Relaxed structures: BeO

A uniaxial stress strained BeO along [11-20]. Positive strain is tensile. The atoms and the rest of the lattice relaxed, so that the only stress is the imposed one.

BeO (P63mc), -1% uniaxial strain along [11-20], relaxed in r2SCAN (VASP):
{"group": "Cmc2_1", "cell": {"a": 2.667, "b": 4.678, "c": 4.381}, "sites": [["Be", "4a", 0, 0.3334, 0.4997], ["O", "4a", 0, 0.3343, 0.1223]]}

BeO (P63mc), -1% uniaxial strain along [11-20], relaxed in PBEsol (Quantum ESPRESSO):
{"group": "Cmc2_1", "cell": {"a": 2.668, "b": 4.68, "c": 4.382}, "sites": [["Be", "4a", 0, 0.3335, 0.4996], ["O", "4a", 0, 0.3344, 0.1224]]}

BeO (P63mc), +1% uniaxial strain along [11-20], relaxed in r2SCAN (VASP):
{"group": "Cmc2_1", "cell": {"a": 2.721, "b": 4.655, "c": 4.37}, "sites": [["Be", "4a", 0, 0.3333, 0.0001], ["O", "4a", 0, 0.3324, 0.6219]]}

BeO (P63mc), +2% uniaxial strain along [11-20], relaxed in r2SCAN (VASP):
{"group": "Cmc2_1", "cell": {"a": 2.748, "b": 4.644, "c": 4.364}, "sites": [["Be", "4a", 0, 0.3333, 0.0003], ["O", "4a", 0, 0.3314, 0.6217]]}

BeO (P63mc), +2% uniaxial strain along [11-20], other dimensions held, relaxed in r2SCAN (VASP):
{"group": "Cmc2_1", "cell": {"a": 2.748, "b": 4.667, "c": 4.376}, "sites": [["Be", "4a", 0, 0.3333, 0.0003], ["O", "4a", 0, 0.3318, 0.6217]]}

BeO (P63mc), +2% uniaxial strain along [11-20], other dimensions held, relaxed in PBEsol (Quantum ESPRESSO):
{"group": "Cmc2_1", "cell": {"a": 2.749, "b": 4.667, "c": 4.376}, "sites": [["Be", "4a", 0, 0.3331, 0.0004], ["O", "4a", 0, 0.3317, 0.6216]]}
